Trigonal Hg3Mg3SSe5 from first principles

Hg3Mg3SSe5 was built from Pb3Cd3SSe5 (P3m1; itself made from CdSe by substitution) by replacing Pb by Hg, then replacing Cd by Mg.

The geometry is from PBEsol (VASP, 450 eV cutoff) under symmetry constraints. Values from the hybrid HSE06 (VASP) and the machine-learned potential PET-MAD-S 1.6 follow a separate relaxation.

Computing times, on virtual CPUs of a shared AMD EPYC server
Method | k-points | One run
PBEsol (VASP) | 7×7×1 | not given
r2SCAN (VASP) | 7×7×1 | not given
TASK (GPAW) | 7×7×1 | 6.3 min on 8 CPUs
HSEsol (VASP) | 4×4×1 | not given
HSE06 (VASP) | 4×4×1 | not given
PET-MAD-S 1.6 | n/a | under 1 s on 1 CPU
One run is the wall time to compute the 12-atom cell from scratch, at fixed geometry with those k-points, plus any analysis of its bands, orbitals and charges, which differs between methods. Semilocal runs correct the energies, forces and stresses of HSE06 (VASP) for a coarse k-mesh, and a single run's time leaves them out.

Spin-orbit coupling is left out of the properties listed below, though the crystal holds Hg. The formation energy's elemental references include the S8 molecule. The HSE06 k-mesh is coarse, which can put its gap about 0.1 eV off.

Band gap (eV): PBEsol gives 0.02, HSE06 gives 0.84
Formation energy (eV/atom): PBEsol gives −0.694, HSE06 gives −0.843, PET-MAD-S 1.6 gives −0.852
Volume per atom (Å³): PBEsol gives 27.01, HSE06 gives 27.32, PET-MAD-S 1.6 gives 27.48
Bulk modulus (GPa): PBEsol gives 50, PET-MAD-S 1.6 gives 48
Shear modulus (GPa): PBEsol gives 14, PET-MAD-S 1.6 gives 16
Debye temperature from elasticity (K): PBEsol gives 177, PET-MAD-S 1.6 gives 188

The PBEsol gap is so narrow that the bands may be crossed or inverted.

At 0 K, PBEsol finds no imaginary vibration at the zone centre.

The crystal is trigonal, P3m1 (No. 156), with a = 4.256 Å, c = 20.664 Å. Its sites are S 1b (1/3, 2/3, 0.7967); Se 1c (2/3, 1/3, 0.2888), 1b (1/3, 2/3, 0.1260), 1c (2/3, 1/3, 0.6267), 1b (1/3, 2/3, 0.4520), 1c (2/3, 1/3, 0.9640); Mg 1c (2/3, 1/3, 0.1641), 1b (1/3, 2/3, 0.3265), 1b (1/3, 2/3, 0.0012); Hg 1c (2/3, 1/3, 0.4982), 1b (1/3, 2/3, 0.6730), 1c (2/3, 1/3, 0.8345).